Relaxed structures: Hf3W3Sb2

The amount of Ge in Hf3W3Sb2 was varied, by putting it in place of one Sb atom in cells of 32 and 16 atoms. In each cell the atoms and the lattice relaxed.

Ge substituting for Sb in Hf3W3Sb2 (R32), 12.5% Ge, relaxed in PBEsol:
{"group": "R3", "cell": {"a": 14.809, "c": 9.128}, "sites": [["Ge", "3a", 0, 0, 0.7424], ["Hf", "9b", 0.0001, 0.6276, 0.5004], ["Hf", "9b", 0.0382, 0.2026, 0.8309], ["Hf", "9b", 0.1258, 0, 0.5027], ["Hf", "9b", 0.167, 0.4608, 0.8335], ["Sb", "3a", 0, 0, 0.2549], ["Sb", "9b", 0.0001, 0.4997, 0.2541], ["Sb", "9b", 0.0008, 0.5003, 0.7461], ["W", "9b", 0.0439, 0.8333, 0.3347], ["W", "9b", 0.0448, 0.3338, 0.3331], ["W", "9b", 0.1195, 0.1181, 0.9953], ["W", "9b", 0.1683, 0.7094, 0.3366]]}

Ge substituting for Sb in Hf3W3Sb2 (R32), 25% Ge, relaxed in PBEsol:
{"group": "R3", "cell": {"a": 7.386, "c": 18.208}, "sites": [["Ge", "3a", 0, 0, 0.1293], ["Hf", "9b", 0.0052, 0.2616, 0.751], ["Hf", "9b", 0.0832, 0.4149, 0.9152], ["Sb", "3a", 0, 0, 0.3733], ["Sb", "3a", 0, 0, 0.6259], ["Sb", "3a", 0, 0, 0.8722], ["W", "9b", 0.0046, 0.7681, 0.0026], ["W", "9b", 0.0832, 0.6705, 0.1643]]}
